Relaxed structures: Ba2ZnTe2F2

In Ba2ZnTe2F2, every Zn atom was replaced by Mg, Cd or Hg. Each began in the structure of Ba2ZnTe2F2, and the atoms and the lattice relaxed within its symmetry.

Ba2ZnTe2F2 (P-4m2), relaxed in HSE06 (our DFT code):
{"group": "P-4m2", "cell": {"a": 4.424, "c": 9.66}, "sites": [["Ba", "2g", 0, 0.5, 0.3468], ["F", "1c", 0.5, 0.5, 0.5], ["F", "1d", 0, 0, 0.5], ["Te", "2g", 0, 0.5, 0.8388], ["Zn", "1a", 0, 0, 0]]}

Ba2ZnTe2F2 (P-4m2), relaxed in LDA (Quantum ESPRESSO):
{"group": "P-4m2", "cell": {"a": 4.354, "c": 9.236}, "sites": [["Ba", "2g", 0, 0.5, 0.3446], ["F", "1c", 0.5, 0.5, 0.5], ["F", "1d", 0, 0, 0.5], ["Te", "2g", 0, 0.5, 0.8372], ["Zn", "1a", 0, 0, 0]]}

Ba2ZnTe2F2 (P-4m2), relaxed in PBE0 (our DFT code):
{"group": "P-4m2", "cell": {"a": 4.423, "c": 9.647}, "sites": [["Ba", "2g", 0, 0.5, 0.3468], ["F", "1c", 0.5, 0.5, 0.5], ["F", "1d", 0, 0, 0.5], ["Te", "2g", 0, 0.5, 0.8389], ["Zn", "1a", 0, 0, 0]]}

Ba2ZnTe2F2 (P-4m2), relaxed in PBEsol+D3 (SIESTA):
{"group": "P-4m2", "cell": {"a": 4.393, "c": 9.332}, "sites": [["Ba", "2g", 0, 0.5, 0.3447], ["F", "1c", 0.5, 0.5, 0.5], ["F", "1d", 0, 0, 0.5], ["Te", "2g", 0, 0.5, 0.8337], ["Zn", "1a", 0, 0, 0]]}

Ba2MgTe2F2 (P-4m2), relaxed in PBEsol (our DFT code):
{"group": "P-4m2", "cell": {"a": 4.407, "c": 9.877}, "sites": [["Ba", "2g", 0, 0.5, 0.3541], ["F", "1c", 0.5, 0.5, 0.5], ["F", "1d", 0, 0, 0.5], ["Mg", "1a", 0, 0, 0], ["Te", "2g", 0, 0.5, 0.8241]]}

Ba2MgTe2F2 (P-4m2), relaxed in r2SCAN (our DFT code):
{"group": "P-4m2", "cell": {"a": 4.462, "c": 9.967}, "sites": [["Ba", "2g", 0, 0.5, 0.3544], ["F", "1c", 0.5, 0.5, 0.5], ["F", "1d", 0, 0, 0.5], ["Mg", "1a", 0, 0, 0], ["Te", "2g", 0, 0.5, 0.8266]]}

Ba2MgTe2F2 (P-4m2), relaxed in LDA (Quantum ESPRESSO):
{"group": "P-4m2", "cell": {"a": 4.372, "c": 9.73}, "sites": [["Ba", "2g", 0, 0.5, 0.3537], ["F", "1c", 0.5, 0.5, 0.5], ["F", "1d", 0, 0, 0.5], ["Mg", "1a", 0, 0, 0], ["Te", "2g", 0, 0.5, 0.8236]]}

Ba2MgTe2F2 (P-4m2), relaxed in PBE0 (our DFT code):
{"group": "P-4m2", "cell": {"a": 4.446, "c": 10.025}, "sites": [["Ba", "2g", 0, 0.5, 0.3539], ["F", "1c", 0.5, 0.5, 0.5], ["F", "1d", 0, 0, 0.5], ["Mg", "1a", 0, 0, 0], ["Te", "2g", 0, 0.5, 0.8274]]}

Ba2MgTe2F2 (P-4m2), relaxed in PBEsol+D3 (SIESTA):
{"group": "P-4m2", "cell": {"a": 4.398, "c": 9.862}, "sites": [["Ba", "2g", 0, 0.5, 0.3531], ["F", "1c", 0.5, 0.5, 0.5], ["F", "1d", 0, 0, 0.5], ["Mg", "1a", 0, 0, 0], ["Te", "2g", 0, 0.5, 0.8224]]}

Ba2CdTe2F2 (P-4m2), relaxed in PBEsol (our DFT code):
{"group": "P-4m2", "cell": {"a": 4.451, "c": 9.684}, "sites": [["Ba", "2g", 0, 0.5, 0.3535], ["Cd", "1a", 0, 0, 0], ["F", "1c", 0.5, 0.5, 0.5], ["F", "1d", 0, 0, 0.5], ["Te", "2g", 0, 0.5, 0.8202]]}

Ba2CdTe2F2 (P-4m2), relaxed in r2SCAN (our DFT code):
{"group": "P-4m2", "cell": {"a": 4.509, "c": 9.832}, "sites": [["Ba", "2g", 0, 0.5, 0.3547], ["Cd", "1a", 0, 0, 0], ["F", "1c", 0.5, 0.5, 0.5], ["F", "1d", 0, 0, 0.5], ["Te", "2g", 0, 0.5, 0.8211]]}

Ba2CdTe2F2 (P-4m2), relaxed in LDA (Quantum ESPRESSO):
{"group": "P-4m2", "cell": {"a": 4.422, "c": 9.461}, "sites": [["Ba", "2g", 0, 0.5, 0.3527], ["Cd", "1a", 0, 0, 0], ["F", "1c", 0.5, 0.5, 0.5], ["F", "1d", 0, 0, 0.5], ["Te", "2g", 0, 0.5, 0.8189]]}

Ba2CdTe2F2 (P-4m2), relaxed in PBE0 (our DFT code):
{"group": "P-4m2", "cell": {"a": 4.487, "c": 9.937}, "sites": [["Ba", "2g", 0, 0.5, 0.3545], ["Cd", "1a", 0, 0, 0], ["F", "1c", 0.5, 0.5, 0.5], ["F", "1d", 0, 0, 0.5], ["Te", "2g", 0, 0.5, 0.8222]]}

Ba2CdTe2F2 (P-4m2), relaxed in PBEsol+D3 (SIESTA):
{"group": "P-4m2", "cell": {"a": 4.439, "c": 9.653}, "sites": [["Ba", "2g", 0, 0.5, 0.3521], ["Cd", "1a", 0, 0, 0], ["F", "1c", 0.5, 0.5, 0.5], ["F", "1d", 0, 0, 0.5], ["Te", "2g", 0, 0.5, 0.8181]]}

Ba2HgTe2F2 (P-4m2), relaxed in PBEsol (our DFT code):
{"group": "P-4m2", "cell": {"a": 4.49, "c": 9.486}, "sites": [["Ba", "2g", 0, 0.5, 0.3523], ["F", "1c", 0.5, 0.5, 0.5], ["F", "1d", 0, 0, 0.5], ["Hg", "1a", 0, 0, 0], ["Te", "2g", 0, 0.5, 0.8183]]}

Ba2HgTe2F2 (P-4m2), relaxed in r2SCAN (our DFT code):
{"group": "P-4m2", "cell": {"a": 4.547, "c": 9.63}, "sites": [["Ba", "2g", 0, 0.5, 0.3536], ["F", "1c", 0.5, 0.5, 0.5], ["F", "1d", 0, 0, 0.5], ["Hg", "1a", 0, 0, 0], ["Te", "2g", 0, 0.5, 0.8192]]}

Ba2HgTe2F2 (P-4m2), relaxed in LDA (Quantum ESPRESSO):
{"group": "P-4m2", "cell": {"a": 4.47, "c": 9.26}, "sites": [["Ba", "2g", 0, 0.5, 0.3519], ["F", "1c", 0.5, 0.5, 0.5], ["F", "1d", 0, 0, 0.5], ["Hg", "1a", 0, 0, 0], ["Te", "2g", 0, 0.5, 0.8161]]}

Ba2HgTe2F2 (P-4m2), relaxed in PBE0 (our DFT code):
{"group": "P-4m2", "cell": {"a": 4.518, "c": 9.766}, "sites": [["Ba", "2g", 0, 0.5, 0.3533], ["F", "1c", 0.5, 0.5, 0.5], ["F", "1d", 0, 0, 0.5], ["Hg", "1a", 0, 0, 0], ["Te", "2g", 0, 0.5, 0.8213]]}

Ba2HgTe2F2 (P-4m2), relaxed in PBEsol+D3 (SIESTA):
{"group": "P-4m2", "cell": {"a": 4.489, "c": 9.358}, "sites": [["Ba", "2g", 0, 0.5, 0.3506], ["F", "1c", 0.5, 0.5, 0.5], ["F", "1d", 0, 0, 0.5], ["Hg", "1a", 0, 0, 0], ["Te", "2g", 0, 0.5, 0.8153]]}

Ba2CdTe2F2 (P-4m2), held on the lattice of Ba2ZnTe2F2, relaxed in HSE06 (our DFT code):
{"group": "P-4m2", "cell": {"a": 4.424, "c": 9.66}, "sites": [["Ba", "2g", 0, 0.5, 0.352], ["Cd", "1a", 0, 0, 0], ["F", "1c", 0.5, 0.5, 0.5], ["F", "1d", 0, 0, 0.5], ["Te", "2g", 0, 0.5, 0.8204]]}

Ba2CdTe2F2 (P-4m2), held on the lattice of Ba2ZnTe2F2, relaxed in PBEsol (our DFT code):
{"group": "P-4m2", "cell": {"a": 4.385, "c": 9.396}, "sites": [["Ba", "2g", 0, 0.5, 0.3506], ["Cd", "1a", 0, 0, 0], ["F", "1c", 0.5, 0.5, 0.5], ["F", "1d", 0, 0, 0.5], ["Te", "2g", 0, 0.5, 0.8184]]}

Ba2CdTe2F2 (P-4m2), held on the lattice of Ba2ZnTe2F2, relaxed in r2SCAN (our DFT code):
{"group": "P-4m2", "cell": {"a": 4.439, "c": 9.532}, "sites": [["Ba", "2g", 0, 0.5, 0.3519], ["Cd", "1a", 0, 0, 0], ["F", "1c", 0.5, 0.5, 0.5], ["F", "1d", 0, 0, 0.5], ["Te", "2g", 0, 0.5, 0.8194]]}

Ba2CdTe2F2 (P-4m2), held on the lattice of Ba2ZnTe2F2, relaxed in LDA (Quantum ESPRESSO):
{"group": "P-4m2", "cell": {"a": 4.354, "c": 9.237}, "sites": [["Ba", "2g", 0, 0.5, 0.3497], ["Cd", "1a", 0, 0, 0], ["F", "1c", 0.5, 0.5, 0.5], ["F", "1d", 0, 0, 0.5], ["Te", "2g", 0, 0.5, 0.8173]]}

Ba2CdTe2F2 (P-4m2), held on the lattice of Ba2ZnTe2F2, relaxed in PBE0 (our DFT code):
{"group": "P-4m2", "cell": {"a": 4.423, "c": 9.647}, "sites": [["Ba", "2g", 0, 0.5, 0.352], ["Cd", "1a", 0, 0, 0], ["F", "1c", 0.5, 0.5, 0.5], ["F", "1d", 0, 0, 0.5], ["Te", "2g", 0, 0.5, 0.8205]]}

Ba2CdTe2F2 (P-4m2), held on the lattice of Ba2ZnTe2F2, relaxed in PBEsol+D3 (SIESTA):
{"group": "P-4m2", "cell": {"a": 4.393, "c": 9.334}, "sites": [["Ba", "2g", 0, 0.5, 0.3499], ["Cd", "1a", 0, 0, 0], ["F", "1c", 0.5, 0.5, 0.5], ["F", "1d", 0, 0, 0.5], ["Te", "2g", 0, 0.5, 0.8159]]}
